Trigonal Tl2Al2SSe3 from first principles

This crystal was built from In2Ga2SSe3 (P3m1; itself made from InSe by substitution) by replacing In by Tl, then replacing Ga by Al.

Method
PBE+D3(BJ): plane-wave DFT (VASP), gave the structure
HSE06: hybrid DFT (PySCF), at the PBE+D3(BJ) geometry
PET-OMAD-S+D3(BJ): machine-learned potential, relaxed for itself
r2SCAN+D4: meta-GGA DFT (VASP), at the PBE+D3(BJ) geometry

Computing times, on virtual CPUs of a shared server
Method | k-points | One run
PBE+D3(BJ) (VASP) | 8×8×2 | not given
r2SCAN+D4 (VASP) | 8×8×2 | not given
HSE06 (PySCF) | 4×4×1 | 2 h on 1 CPU
PET-OMAD-S+D3(BJ) | n/a | under 1 s on 1 CPU
One run is the wall time to compute the 8-atom cell from scratch, at fixed geometry with those k-points, plus any analysis of its bands, orbitals and charges, which differs between methods.

Spin-orbit coupling is left out of the properties listed below, though the crystal holds Tl. The formation energy's elemental references include the S8 molecule.

Structure
The crystal is trigonal (P3m1). Its primitive cell in extended XYZ format, in Å:
8
Lattice="1.936 -3.3533 0 -3.8721 0 0 0 0 -16.1452" pbc="T T T"
S 0 0 -14.742
Al 0 -2.236 -10.755
Al 0 0 -2.568
Se 0 -2.236 -6.716
Se 0 0 -9.689
Se 0 -2.236 -1.505
Tl 0 0 -5.205
Tl 0 -2.236 -13.4

Properties
Band gap (eV): PBE+D3(BJ) gives 0.63, HSE06 gives 1.32, r2SCAN+D4 gives 1.09
Formation energy (eV/atom): PBE+D3(BJ) gives −0.396, PET-OMAD-S+D3(BJ) gives −0.380
Volume per atom (Å³): PBE+D3(BJ) gives 26.20, PET-OMAD-S+D3(BJ) gives 24.66
Bulk modulus (GPa): PET-OMAD-S+D3(BJ) gives 41
Harmonic-mean electron mass (m_e): PBE+D3(BJ) gives 0.095
Harmonic-mean hole mass (m_e): PBE+D3(BJ) gives 0.28

In PBE+D3(BJ) the gap is direct; the valence edge is mainly Se p and S p.

Stability
At 0 K, PET-OMAD-S+D3(BJ) finds no imaginary vibration in a supercell of 32 atoms.